Relaxed structures: Ga7As6Sb

In Ga7As6Sb, every Sb atom was replaced by N, P or Bi. Each began in the structure of Ga7As6Sb, and the atoms and the lattice relaxed within its symmetry.

Ga7As6Sb (I-4m2), relaxed in r2SCAN:
{"group": "I-4m2", "cell": {"a": 4.06, "c": 40.052}, "sites": [["As", "4f", 0, 0.5, 0.1048], ["As", "4f", 0, 0.5, 0.5349], ["As", "4f", 0, 0.5, 0.6748], ["Ga", "2a", 0, 0, 0], ["Ga", "4e", 0, 0, 0.1398], ["Ga", "4e", 0, 0, 0.2903], ["Ga", "4e", 0, 0, 0.4301], ["Sb", "2c", 0, 0.5, 0.25]]}

Ga7As6N (I-4m2), relaxed in PBEsol:
{"group": "I-4m2", "cell": {"a": 3.901, "c": 38.06}, "sites": [["As", "4f", 0, 0.5, 0.1138], ["As", "4f", 0, 0.5, 0.5379], ["As", "4f", 0, 0.5, 0.6892], ["Ga", "2a", 0, 0, 0], ["Ga", "4e", 0, 0, 0.1517], ["Ga", "4e", 0, 0, 0.2731], ["Ga", "4e", 0, 0, 0.4241], ["N", "2c", 0, 0.5, 0.25]]}

Ga7As6P (I-4m2), relaxed in PBEsol:
{"group": "I-4m2", "cell": {"a": 3.984, "c": 39.297}, "sites": [["As", "4f", 0, 0.5, 0.1083], ["As", "4f", 0, 0.5, 0.5361], ["As", "4f", 0, 0.5, 0.6804], ["Ga", "2a", 0, 0, 0], ["Ga", "4e", 0, 0, 0.1444], ["Ga", "4e", 0, 0, 0.2835], ["Ga", "4e", 0, 0, 0.4278], ["P", "2c", 0, 0.5, 0.25]]}

Ga7As6Bi (I-4m2), relaxed in PBEsol:
{"group": "I-4m2", "cell": {"a": 4.073, "c": 40.215}, "sites": [["As", "4f", 0, 0.5, 0.1037], ["As", "4f", 0, 0.5, 0.5346], ["As", "4f", 0, 0.5, 0.673], ["Bi", "2c", 0, 0.5, 0.25], ["Ga", "2a", 0, 0, 0], ["Ga", "4e", 0, 0, 0.1383], ["Ga", "4e", 0, 0, 0.2924], ["Ga", "4e", 0, 0, 0.4309]]}
